Computed properties of Ba3Ag3Cd2GaGe6 (F222)

This crystal was modelled from BaAgAlGe2 (I-4m2) by replacing 66.7% of the Al by Cd in an ordered pattern, then replacing Al by Ga.

We optimised the atoms and lattice with plane-wave r2SCAN in VASP, keeping the symmetry. For comparison we relaxed it with PBEsol (GPAW) and the machine-learned potential PET-OMat-S.

Computing times, on virtual CPUs of a shared Intel Xeon server
Method | k-points | One run
r2SCAN (VASP) | 5×5×5 | not given
r2SCAN (GPAW) | 5×5×5 | 26 min on 8 CPUs
PBEsol (GPAW) | 5×5×5 | 3 min on 8 CPUs
SCAN+rVV10 (VASP) | 5×5×5 | not given
MS2 (VASP) | 5×5×5 | not given
PET-OMat-S | n/a | under 1 s on 1 CPU
One run is the wall time to compute the 15-atom cell from scratch, at fixed geometry with those k-points, plus any analysis of its bands, orbitals and charges, which differs between methods.

The density of states is a broadened average over interpolated bands, and can be 20% or more from the value at the Fermi level itself. The k-mesh alone can make changes of about 3% in the density of states, so its trend here is hardly resolved.

The crystal is orthorhombic (F222). Its primitive cell in extended XYZ format, in Å:
15
Lattice="-2.3114 -2.3114 -5.5153 2.3114 2.3114 -5.5153 9.2421 -4.6193 0" pbc="T T T"
Cd 2.329 -0.017 -2.758
Cd 6.913 -4.602 -2.758
Ga 4.621 -2.31 -8.273
Ge 0 0 -6.774
Ge 4.609 -4.542 -6.8
Ge 4.633 -0.077 -6.8
Ge 4.7 -0.01 -4.231
Ge 0 0 -4.257
Ge 4.542 -4.609 -4.231
Ag 2.301 0.011 -8.273
Ag 6.941 -4.63 -8.273
Ag 4.621 -2.31 -2.758
Ba 0 0 0
Ba 6.929 -2.306 -5.515
Ba 2.313 -2.313 -5.515

Formation energy (eV/atom): r2SCAN gives −0.409, PBEsol gives −0.405, PET-OMat-S gives −0.372
Volume per atom (Å³): r2SCAN gives 23.56, PBEsol gives 22.76, PET-OMat-S gives 24.30
Bulk modulus (GPa): PET-OMat-S gives 50
Density of states within 0.4 eV of E_F (states/eV per atom): r2SCAN gives 0.26, PBEsol gives 0.27

It has no band gap in r2SCAN.

At 0 K, PET-OMat-S finds no imaginary vibration in a supercell of 60 atoms.